Relaxed structures: CsCdBr3

In CsCdBr3, one Cd atom in 6 was replaced by Al, Ag or Sb. All runs used one cell of 30 atoms, in which the atoms and the lattice relaxed.

Al substituting for Cd in CsCdBr3 (P63/mmc), 1 in 6, relaxed in PBEsol (VASP):
{"group": "R-3", "cell": {"a": 13.108, "c": 20.086}, "sites": [["Al", "3a", 0, 0, 0], ["Br", "18f", 0.0003, 0.8417, 0.9273], ["Br", "18f", 0.0029, 0.8309, 0.584], ["Br", "18f", 0.0033, 0.1739, 0.7524], ["Cd", "3b", 0, 0, 0.5], ["Cd", "6c", 0, 0, 0.1689], ["Cd", "6c", 0, 0, 0.3326], ["Cs", "18f", 0.0019, 0.6634, 0.0818]]}

Ag substituting for Cd in CsCdBr3 (P63/mmc), 1 in 6, spin-polarized, relaxed in PBEsol (VASP):
{"group": "P-1", "cell": {"a": 9.908, "b": 10.119, "c": 10.451, "alpha": 79.05, "beta": 81.04, "gamma": 81.67}, "sites": [["Ag", "1b", 0, 0, 0.5], ["Br", "2i", 0.0714, 0.2364, 0.9014], ["Br", "2i", 0.0723, 0.9101, 0.7352], ["Br", "2i", 0.089, 0.7648, 0.4269], ["Br", "2i", 0.244, 0.5821, 0.9122], ["Br", "2i", 0.2474, 0.4272, 0.5883], ["Br", "2i", 0.2766, 0.1002, 0.4247], ["Br", "2i", 0.41, 0.5752, 0.2423], ["Br", "2i", 0.4105, 0.2469, 0.0782], ["Br", "2i", 0.42, 0.0876, 0.7595], ["Cd", "1e", 0.5, 0.5, 0], ["Cd", "2i", 0.1712, 0.1648, 0.659], ["Cd", "2i", 0.3287, 0.3352, 0.833], ["Cs", "2i", 0.0875, 0.4127, 0.251], ["Cs", "2i", 0.2553, 0.9211, 0.0907], ["Cs", "2i", 0.414, 0.7502, 0.578]]}

Sb substituting for Cd in CsCdBr3 (P63/mmc), 1 in 6, spin-polarized, relaxed in PBEsol (VASP):
{"group": "R-3", "cell": {"a": 13.218, "c": 20.433}, "sites": [["Br", "18f", 0.0004, 0.1681, 0.746], ["Br", "18f", 0.001, 0.8309, 0.9094], ["Br", "18f", 0.0018, 0.833, 0.5822], ["Cd", "3b", 0, 0, 0.5], ["Cd", "6c", 0, 0, 0.1725], ["Cd", "6c", 0, 0, 0.336], ["Cs", "18f", 0.0016, 0.6631, 0.0835], ["Sb", "3a", 0, 0, 0]]}
